Relaxed structures: W2MoN3

In strained W2MoN3, one N atom in 12 (next to 6 W) was replaced by C, O or Se. All runs used one cell of 24 atoms, in which the atoms and the lattice normal to the strained plane relaxed.

W2MoN3 (P-6m2), under +2% of biaxial strain in the (0001) plane, relaxed in PBEsol:
{"group": "P-6m2", "cell": {"a": 2.901, "c": 8.471}, "sites": [["Mo", "1b", 0, 0, 0.5], ["N", "1e", "2/3", "1/3", 0], ["N", "2i", "2/3", "1/3", 0.3262], ["W", "2g", 0, 0, 0.1674]]}

C substituting for N (next to 6 W) in W2MoN3 (P-6m2), under +2% of biaxial strain in the (0001) plane, 1 in 12, relaxed in PBEsol:
{"group": "P-6m2", "cell": {"a": 5.802, "c": 8.463}, "sites": [["C", "1a", 0, 0, 0], ["Mo", "1f", "2/3", "1/3", 0.5], ["Mo", "3k", 0.1693, 0.3386, 0.5], ["N", "2g", 0, 0, 0.3288], ["N", "3j", 0.0017, 0.5008, 0], ["N", "6n", 0.5014, 0.0028, 0.3265], ["W", "2i", "2/3", "1/3", 0.1669], ["W", "6n", 0.166, 0.332, 0.1669]]}

O substituting for N (next to 6 W) in W2MoN3 (P-6m2), under +2% of biaxial strain in the (0001) plane, 1 in 12, relaxed in PBEsol:
{"group": "P-6m2", "cell": {"a": 5.802, "c": 8.532}, "sites": [["Mo", "1f", "2/3", "1/3", 0.5], ["Mo", "3k", 0.1557, 0.3114, 0.5], ["N", "2g", 0, 0, 0.3162], ["N", "3j", 0.5012, 0.0023, 0], ["N", "6n", 0.0021, 0.501, 0.3312], ["O", "1a", 0, 0, 0], ["W", "2i", "2/3", "1/3", 0.1711], ["W", "6n", 0.1751, 0.3501, 0.1695]]}

Se substituting for N (next to 6 W) in W2MoN3 (P-6m2), under +2% of biaxial strain in the (0001) plane, 1 in 12, relaxed in PBEsol:
{"group": "P-6m2", "cell": {"a": 5.802, "c": 8.712}, "sites": [["Mo", "1f", "2/3", "1/3", 0.5], ["Mo", "3k", 0.1684, 0.3369, 0.5], ["N", "2g", 0, 0, 0.3402], ["N", "3j", 0.5001, 0.0003, 0], ["N", "6n", 0.505, 0.01, 0.3375], ["Se", "1a", 0, 0, 0], ["W", "2i", "2/3", "1/3", 0.1727], ["W", "6n", 0.1804, 0.3607, 0.1813]]}
